Computed properties of BaHfC2 (R3m)

BaHfC2 was modelled from BaHfO2 (R3m; itself made from GdO by substitution) by replacing O by C.

How was it computed?
We optimised the atoms and lattice with plane-wave PBEsol in VASP, keeping the symmetry.

Computing times, on virtual CPUs of a shared server
Method | k-points | One run
PBEsol (VASP) | 11×11×11 | 1.8 min on 1 CPU
One run is the wall time to compute the 4-atom cell from scratch, at fixed geometry with those k-points, plus any analysis of its bands, orbitals and charges, which differs between methods.

A machine-learned potential finds that this structure, once disturbed, distorts and gains at least 784 meV per atom. The formation energy's elemental references include diamond-cubic C. The Fermi velocity is from interpolated bands, which at times puts it 10 to 20% too low.

Where are the atoms?
The crystal is trigonal (R3m). Its primitive cell in fractional coordinates:
a, b, c = 3.89, 3.89, 6.833 Å; α, β, γ = 106.54°, 106.54°, 60°
C 0.8492 0.8492 0.5476
C 0.3984 0.3984 0.1953
Ba 0.0005 0.0005 0.0016
Hf 0.5018 0.5018 0.5055

What is known of its stability?
In PBEsol it is unstable against its elements.

What does the calculation predict?
Method | Formation energy (eV/atom) | Volume per atom (Å³) | Mean Fermi velocity (10⁵ m/s)
PBEsol | 0.806 | 21.14 | 2.0

It has no band gap in PBEsol, and the states at the Fermi level are mainly C p and Hf d. The machine-learned potential MACE-MPA-0 has no result, as it relaxes the crystal to another structure.